YAuInGa4 (P4/mmm)

This crystal was modelled from YIrInGa4 (P4/mmm) by replacing Ir by Au.

Method
The geometry is from r2SCAN (our DFT code, 500 eV cutoff) under symmetry constraints. Values from PBEsol (our DFT code) follow a separate relaxation.

Computing times, on virtual CPUs of a shared AMD EPYC server
Method | k-points | One run
r2SCAN (our DFT code) | 8×8×5 | 44 s on 1 CPU
PBEsol (our DFT code) | 8×8×5 | 28 s on 1 CPU
MS1 (VASP) | 8×8×5 | not given
MS2 (VASP) | 8×8×5 | not given
HSE06 (our DFT code) | 7×7×4 | 41 s on 4 CPUs
HSE03+SOC (our DFT code) | 7×7×4 | 1.8 min on 12 CPUs
One run is the wall time to compute the 7-atom cell from scratch, at fixed geometry with those k-points, plus any analysis of its bands, orbitals and charges, which differs between methods.

The resistivity is only the part that phonons cause in a perfect, ordered crystal, by the Boltzmann equation with harmonic phonons and no thermal expansion. In tests, half of 74 compounds measured 1.1 to 2 times r2SCAN's value, or 1.2 to 2.1 times PBEsol's, in part from their defects. A quarter measured more, carbides often several times as much, and a few about a third less than was computed. Spin-orbit coupling is left out, and can matter with Au: in tests with Ta, W, Re, Ir and Pt, leaving it out put the resistivity 4 to 36% low. The mean over directions is the inverse of the mean conductivity, and is near a polycrystal's value.

Structure
data_YAuInGa4
_symmetry_space_group_name_H-M 'P4/mmm'
_symmetry_Int_Tables_number 123
_cell_length_a 4.553
_cell_length_b 4.553
_cell_length_c 6.817
_cell_angle_alpha 90
_cell_angle_beta 90
_cell_angle_gamma 90
loop_
_atom_site_label
_atom_site_fract_x
_atom_site_fract_y
_atom_site_fract_z
Ga1 0 0.5 0.2958
Y1 0 0 0
In1 0.5 0.5 0
Au1 0 0 0.5

Stability
At 0 K, r2SCAN finds no imaginary vibration in a supercell of 126 atoms, though the machine-learned potential SevenNet-0 finds it unstable, with imaginary vibration in a supercell of 56 atoms (down to 28i cm⁻¹).

Properties
Property | r2SCAN | PBEsol
Formation energy (eV/atom) | −0.359 | −0.375
Volume per atom (Å³) | 20.18 | 19.75
Resistivity from phonons at 300 K (mean over directions), in μΩ cm | 23.5 | 23.4
Bulk modulus (GPa) | n/a | 79

It has no band gap in r2SCAN. It has none in HSE06 or HSE03+SOC either.